Crystal record: HfZrPdP (P21/m)

HfZrPdP was modelled from HfZrNiP (P21/m; itself made from Zr2CoP by substitution) by replacing Ni by Pd.

The geometry is from PBE (VASP, 500 eV cutoff) under symmetry constraints. Values from the machine-learned potential MACE-MPA-0 follow a separate relaxation.

Computing times, on virtual CPUs of a shared server
Method | k-points | One run
PBE (VASP) | 8×11×6 | 2.3 min on 4 CPUs
MACE-MPA-0 | n/a | under 1 s on 1 CPU
One run is the wall time to compute the 8-atom cell from scratch, at fixed geometry with those k-points, plus any analysis of its bands, orbitals and charges, which differs between methods.

The density of states is a broadened average over interpolated bands, and can be 20% or more from the value at the Fermi level itself. The formation energy's elemental references include orthorhombic P.

data_HfZrPdP
_symmetry_space_group_name_H-M 'P21/m'
_symmetry_Int_Tables_number 11
_cell_length_a 5.441
_cell_length_b 3.71
_cell_length_c 7.63
_cell_angle_alpha 90
_cell_angle_beta 110.33
_cell_angle_gamma 90
loop_
_atom_site_label
_atom_site_fract_x
_atom_site_fract_y
_atom_site_fract_z
P1 0.8802 0.25 0.203
Pd1 0.3647 0.25 0.7122
Zr1 0.2124 0.75 0.4165
Hf1 0.2702 0.25 0.0682

At 0 K, MACE-MPA-0 finds no imaginary vibration in a supercell of 32 atoms.

Method | Formation energy (eV/atom) | Volume per atom (Å³) | Bulk modulus (GPa) | Density of states at E_F (states/eV per atom)
PBE | −0.944 | 18.05 | n/a | 0.69
MACE-MPA-0 | −0.958 | 17.60 | 152 | n/a

It has no band gap in PBE, and the states at the Fermi level are mainly Zr d and Hf d.